Relaxed structures: GaSe

A uniaxial stress strained GaSe along [11-20]. Positive strain is tensile. The atoms and the rest of the lattice relaxed, so that the only stress is the imposed one.

GaSe (P63mc), -0.5% uniaxial strain along [11-20], relaxed in r2SCAN+D3(BJ) (VASP):
{"group": "Cmc2_1", "cell": {"a": 3.736, "b": 6.511, "c": 32.105}, "sites": [["Ga", "4a", 0, 0.0001, 0.4611], ["Ga", "4a", 0, 0.0001, 0.5368], ["Ga", "4a", 0, 0.3332, 0.287], ["Ga", "4a", 0, 0.3333, 0.2113], ["Se", "4a", 0, 0.0005, 0.3231], ["Se", "4a", 0, 0.0006, 0.1752], ["Se", "4a", 0, 0.3326, 0.925], ["Se", "4a", 0, 0.3326, 0.0729]]}

GaSe (P63mc), -0.5% uniaxial strain along [11-20], relaxed in rev-vdW-DF2 (VASP):
{"group": "Cmc2_1", "cell": {"a": 3.772, "b": 6.574, "c": 32.131}, "sites": [["Ga", "4a", 0, 0.0001, 0.5369], ["Ga", "4a", 0, 0.0001, 0.4606], ["Ga", "4a", 0, 0.3331, 0.2875], ["Ga", "4a", 0, 0.3333, 0.2112], ["Se", "4a", 0, 0.0004, 0.3243], ["Se", "4a", 0, 0.0006, 0.1744], ["Se", "4a", 0, 0.3326, 0.9238], ["Se", "4a", 0, 0.3327, 0.0737]]}

GaSe (P63mc), +0.5% uniaxial strain along [11-20], relaxed in r2SCAN+D3(BJ) (VASP):
{"group": "Cmc2_1", "cell": {"a": 3.774, "b": 6.495, "c": 32.043}, "sites": [["Ga", "4a", 0, 0.0001, 0.961], ["Ga", "4a", 0, 0.0004, 0.5368], ["Ga", "4a", 0, 0.3331, 0.7872], ["Ga", "4a", 0, 0.3334, 0.7113], ["Se", "4a", 0, 0.0006, 0.1753], ["Se", "4a", 0, 0.0007, 0.3231], ["Se", "4a", 0, 0.3339, 0.425], ["Se", "4a", 0, 0.3344, 0.5728]]}

GaSe (P63mc), +0.5% uniaxial strain along [11-20], relaxed in rev-vdW-DF2 (VASP):
{"group": "Cmc2_1", "cell": {"a": 3.81, "b": 6.559, "c": 32.048}, "sites": [["Ga", "4a", 0, 0.0001, 0.537], ["Ga", "4a", 0, 0.0001, 0.4605], ["Ga", "4a", 0, 0.3334, 0.7111], ["Ga", "4a", 0, 0.3336, 0.7876], ["Se", "4a", 0, 0.0004, 0.3243], ["Se", "4a", 0, 0.0006, 0.1744], ["Se", "4a", 0, 0.334, 0.5737], ["Se", "4a", 0, 0.3341, 0.4238]]}

GaSe (P63mc), +1% uniaxial strain along [11-20], relaxed in r2SCAN+D3(BJ) (VASP) (doubtful):
{"group": "Cmc2_1", "cell": {"a": 3.792, "b": 6.487, "c": 32.027}, "sites": [["Ga", "4a", 0, 0.0003, 0.461], ["Ga", "4a", 0, 0.0007, 0.5369], ["Ga", "4a", 0, 0.333, 0.7871], ["Ga", "4a", 0, 0.3332, 0.7112], ["Se", "4a", 0, 0.0014, 0.1754], ["Se", "4a", 0, 0.0015, 0.323], ["Se", "4a", 0, 0.3349, 0.4251], ["Se", "4a", 0, 0.3353, 0.5728]]}

GaSe (P63mc), +1% uniaxial strain along [11-20], relaxed in rev-vdW-DF2 (VASP):
{"group": "Cmc2_1", "cell": {"a": 3.829, "b": 6.551, "c": 32.016}, "sites": [["Ga", "4a", 0, 0.0002, 0.537], ["Ga", "4a", 0, 0.0003, 0.4605], ["Ga", "4a", 0, 0.3334, 0.7111], ["Ga", "4a", 0, 0.3337, 0.7877], ["Se", "4a", 0, 0.0007, 0.3243], ["Se", "4a", 0, 0.0012, 0.1744], ["Se", "4a", 0, 0.3347, 0.5737], ["Se", "4a", 0, 0.3349, 0.4238]]}

GaSe (P63mc), +1% uniaxial strain along [11-20], other dimensions held, relaxed in r2SCAN+D3(BJ) (VASP):
{"group": "Cmc2_1", "cell": {"a": 3.792, "b": 6.503, "c": 32.076}, "sites": [["Ga", "4a", 0, 0.0005, 0.5369], ["Ga", "4a", 0, 0.0007, 0.4611], ["Ga", "4a", 0, 0.333, 0.7113], ["Ga", "4a", 0, 0.3331, 0.7871], ["Se", "4a", 0, 0.0011, 0.3228], ["Se", "4a", 0, 0.0013, 0.1755], ["Se", "4a", 0, 0.3349, 0.5727], ["Se", "4a", 0, 0.335, 0.4253]]}

GaSe (P63mc), +1% uniaxial strain along [11-20], other dimensions held, relaxed in rev-vdW-DF2 (VASP):
{"group": "Cmc2_1", "cell": {"a": 3.829, "b": 6.566, "c": 32.085}, "sites": [["Ga", "4a", 0, 0.0003, 0.537], ["Ga", "4a", 0, 0.0003, 0.4605], ["Ga", "4a", 0, 0.3332, 0.7112], ["Ga", "4a", 0, 0.3334, 0.7876], ["Se", "4a", 0, 0.0009, 0.3241], ["Se", "4a", 0, 0.0011, 0.1746], ["Se", "4a", 0, 0.3346, 0.5735], ["Se", "4a", 0, 0.3346, 0.424]]}
